Relaxed structures: MgCd5Se2Te4

In MgCd5Se2Te4, one Te atom in 12 (site 3 of 4) was replaced by As, Br or Sb. All runs used one cell of 36 atoms, in which the atoms and the lattice relaxed.

MgCd5Se2Te4 (P3m1), relaxed in HISS:
{"group": "P3m1", "cell": {"a": 4.508, "c": 22.098}, "sites": [["Cd", "1a", 0, 0, 0.1674], ["Cd", "1a", 0, 0, 0.839], ["Cd", "1b", "1/3", "2/3", 0.0133], ["Cd", "1b", "1/3", "2/3", 0.3211], ["Cd", "1b", "1/3", "2/3", 0.6649], ["Mg", "1a", 0, 0, 0.4944], ["Se", "1a", 0, 0, 0.0473], ["Se", "1b", "1/3", "2/3", 0.2013], ["Te", "1a", 0, 0, 0.3677], ["Te", "1a", 0, 0, 0.7112], ["Te", "1b", "1/3", "2/3", 0.5372], ["Te", "1b", "1/3", "2/3", 0.8851]]}

As substituting for Te (site 3 of 4) in MgCd5Se2Te4 (P3m1), 1 in 12, relaxed in r2SCAN:
{"group": "P31m", "cell": {"a": 7.774, "c": 22.234}, "sites": [["As", "1a", 0, 0, 0.5328], ["Cd", "1a", 0, 0, 0.0144], ["Cd", "1a", 0, 0, 0.322], ["Cd", "1a", 0, 0, 0.6474], ["Cd", "2b", "1/3", "2/3", 0.0131], ["Cd", "2b", "1/3", "2/3", 0.3224], ["Cd", "2b", "1/3", "2/3", 0.6634], ["Cd", "3c", 0, 0.3319, 0.8362], ["Cd", "3c", 0, 0.3337, 0.1682], ["Mg", "3c", 0, 0.3129, 0.4993], ["Se", "1a", 0, 0, 0.2023], ["Se", "2b", "1/3", "2/3", 0.2027], ["Se", "3c", 0, 0.3339, 0.0482], ["Te", "1a", 0, 0, 0.8863], ["Te", "2b", "1/3", "2/3", 0.5369], ["Te", "2b", "1/3", "2/3", 0.8848], ["Te", "3c", 0, 0.3248, 0.71], ["Te", "3c", 0, 0.3332, 0.3708]]}

As substituting for Te (site 3 of 4) in MgCd5Se2Te4 (P3m1), 1 in 12, relaxed in PBEsol:
{"group": "P31m", "cell": {"a": 7.703, "c": 22.051}, "sites": [["As", "1a", 0, 0, 0.5337], ["Cd", "1a", 0, 0, 0.014], ["Cd", "1a", 0, 0, 0.3218], ["Cd", "1a", 0, 0, 0.6485], ["Cd", "2b", "1/3", "2/3", 0.0128], ["Cd", "2b", "1/3", "2/3", 0.3219], ["Cd", "2b", "1/3", "2/3", 0.6642], ["Cd", "3c", 0, 0.3319, 0.8363], ["Cd", "3c", 0, 0.3335, 0.1679], ["Mg", "3c", 0, 0.3136, 0.4993], ["Se", "1a", 0, 0, 0.2021], ["Se", "2b", "1/3", "2/3", 0.2023], ["Se", "3c", 0, 0.3339, 0.0478], ["Te", "1a", 0, 0, 0.8862], ["Te", "2b", "1/3", "2/3", 0.5379], ["Te", "2b", "1/3", "2/3", 0.8847], ["Te", "3c", 0, 0.3243, 0.7103], ["Te", "3c", 0, 0.3335, 0.3704]]}

As substituting for Te (site 3 of 4) in MgCd5Se2Te4 (P3m1), 1 in 12, relaxed in HSE06:
{"group": "P31m", "cell": {"a": 7.787, "c": 22.241}, "sites": [["As", "1a", 0, 0, 0.5343], ["Cd", "1a", 0, 0, 0.014], ["Cd", "1a", 0, 0, 0.3222], ["Cd", "1a", 0, 0, 0.6491], ["Cd", "2b", "1/3", "2/3", 0.0128], ["Cd", "2b", "1/3", "2/3", 0.323], ["Cd", "2b", "1/3", "2/3", 0.663], ["Cd", "3c", 0, 0.3319, 0.8367], ["Cd", "3c", 0, 0.3338, 0.1682], ["Mg", "3c", 0, 0.3127, 0.4983], ["Se", "1a", 0, 0, 0.2024], ["Se", "2b", "1/3", "2/3", 0.2031], ["Se", "3c", 0, 0.3339, 0.048], ["Te", "1a", 0, 0, 0.8858], ["Te", "2b", "1/3", "2/3", 0.5369], ["Te", "2b", "1/3", "2/3", 0.8844], ["Te", "3c", 0, 0.326, 0.71], ["Te", "3c", 0, 0.3329, 0.3708]]}

Br substituting for Te (site 3 of 4) in MgCd5Se2Te4 (P3m1), 1 in 12, relaxed in r2SCAN:
{"group": "P31m", "cell": {"a": 7.884, "c": 22.196}, "sites": [["Br", "1a", 0, 0, 0.5286], ["Cd", "1a", 0, 0, 0.0151], ["Cd", "1a", 0, 0, 0.317], ["Cd", "1a", 0, 0, 0.6969], ["Cd", "2b", "1/3", "2/3", 0.0175], ["Cd", "2b", "1/3", "2/3", 0.3188], ["Cd", "2b", "1/3", "2/3", 0.6625], ["Cd", "3c", 0, 0.3337, 0.167], ["Cd", "3c", 0, 0.3374, 0.8418], ["Mg", "3c", 0, 0.3311, 0.4908], ["Se", "1a", 0, 0, 0.199], ["Se", "2b", "1/3", "2/3", 0.2001], ["Se", "3c", 0, 0.3325, 0.0463], ["Te", "1a", 0, 0, 0.8832], ["Te", "2b", "1/3", "2/3", 0.5342], ["Te", "2b", "1/3", "2/3", 0.8867], ["Te", "3c", 0, 0.3312, 0.3666], ["Te", "3c", 0, 0.3453, 0.7111]]}

Br substituting for Te (site 3 of 4) in MgCd5Se2Te4 (P3m1), 1 in 12, relaxed in PBEsol:
{"group": "P31m", "cell": {"a": 7.81, "c": 22.0}, "sites": [["Br", "1a", 0, 0, 0.5311], ["Cd", "1a", 0, 0, 0.0146], ["Cd", "1a", 0, 0, 0.3165], ["Cd", "1a", 0, 0, 0.6981], ["Cd", "2b", "1/3", "2/3", 0.0171], ["Cd", "2b", "1/3", "2/3", 0.3187], ["Cd", "2b", "1/3", "2/3", 0.6626], ["Cd", "3c", 0, 0.3339, 0.1668], ["Cd", "3c", 0, 0.3375, 0.8417], ["Mg", "3c", 0, 0.3288, 0.4909], ["Se", "1a", 0, 0, 0.1983], ["Se", "2b", "1/3", "2/3", 0.1998], ["Se", "3c", 0, 0.3325, 0.046], ["Te", "1a", 0, 0, 0.8832], ["Te", "2b", "1/3", "2/3", 0.5348], ["Te", "2b", "1/3", "2/3", 0.8868], ["Te", "3c", 0, 0.331, 0.3659], ["Te", "3c", 0, 0.3462, 0.7116]]}

Br substituting for Te (site 3 of 4) in MgCd5Se2Te4 (P3m1), 1 in 12, relaxed in HSE06:
{"group": "P31m", "cell": {"a": 7.875, "c": 22.411}, "sites": [["Br", "1a", 0, 0, 0.5254], ["Cd", "1a", 0, 0, 0.0145], ["Cd", "1a", 0, 0, 0.317], ["Cd", "1a", 0, 0, 0.6982], ["Cd", "2b", "1/3", "2/3", 0.017], ["Cd", "2b", "1/3", "2/3", 0.3187], ["Cd", "2b", "1/3", "2/3", 0.6623], ["Cd", "3c", 0, 0.3337, 0.1664], ["Cd", "3c", 0, 0.3379, 0.8421], ["Mg", "3c", 0, 0.3339, 0.4893], ["Se", "1a", 0, 0, 0.2004], ["Se", "2b", "1/3", "2/3", 0.2015], ["Se", "3c", 0, 0.3325, 0.047], ["Te", "1a", 0, 0, 0.8828], ["Te", "2b", "1/3", "2/3", 0.5347], ["Te", "2b", "1/3", "2/3", 0.8867], ["Te", "3c", 0, 0.3315, 0.3669], ["Te", "3c", 0, 0.3459, 0.7117]]}

Sb substituting for Te (site 3 of 4) in MgCd5Se2Te4 (P3m1), 1 in 12, spin-polarized, relaxed in r2SCAN:
{"group": "P31m", "cell": {"a": 7.816, "c": 22.323}, "sites": [["Cd", "1a", 0, 0, 0.0136], ["Cd", "1a", 0, 0, 0.3218], ["Cd", "1a", 0, 0, 0.6582], ["Cd", "2b", "1/3", "2/3", 0.0141], ["Cd", "2b", "1/3", "2/3", 0.3193], ["Cd", "2b", "1/3", "2/3", 0.666], ["Cd", "3c", 0, 0.3321, 0.1672], ["Cd", "3c", 0, 0.3336, 0.8391], ["Mg", "3c", 0, 0.3337, 0.4932], ["Sb", "1a", 0, 0, 0.5362], ["Se", "1a", 0, 0, 0.2022], ["Se", "2b", "1/3", "2/3", 0.2004], ["Se", "3c", 0, 0.333, 0.0478], ["Te", "1a", 0, 0, 0.8862], ["Te", "2b", "1/3", "2/3", 0.5387], ["Te", "2b", "1/3", "2/3", 0.8864], ["Te", "3c", 0, 0.3301, 0.7127], ["Te", "3c", 0, 0.3355, 0.3673]]}

Sb substituting for Te (site 3 of 4) in MgCd5Se2Te4 (P3m1), 1 in 12, spin-polarized, relaxed in PBEsol:
{"group": "P31m", "cell": {"a": 7.74, "c": 22.146}, "sites": [["Cd", "1a", 0, 0, 0.0133], ["Cd", "1a", 0, 0, 0.3216], ["Cd", "1a", 0, 0, 0.6588], ["Cd", "2b", "1/3", "2/3", 0.0138], ["Cd", "2b", "1/3", "2/3", 0.3187], ["Cd", "2b", "1/3", "2/3", 0.6668], ["Cd", "3c", 0, 0.3319, 0.167], ["Cd", "3c", 0, 0.3337, 0.8391], ["Mg", "3c", 0, 0.3336, 0.4932], ["Sb", "1a", 0, 0, 0.5368], ["Se", "1a", 0, 0, 0.2021], ["Se", "2b", "1/3", "2/3", 0.1999], ["Se", "3c", 0, 0.3329, 0.0475], ["Te", "1a", 0, 0, 0.8861], ["Te", "2b", "1/3", "2/3", 0.5401], ["Te", "2b", "1/3", "2/3", 0.8864], ["Te", "3c", 0, 0.3295, 0.7131], ["Te", "3c", 0, 0.3358, 0.3667]]}
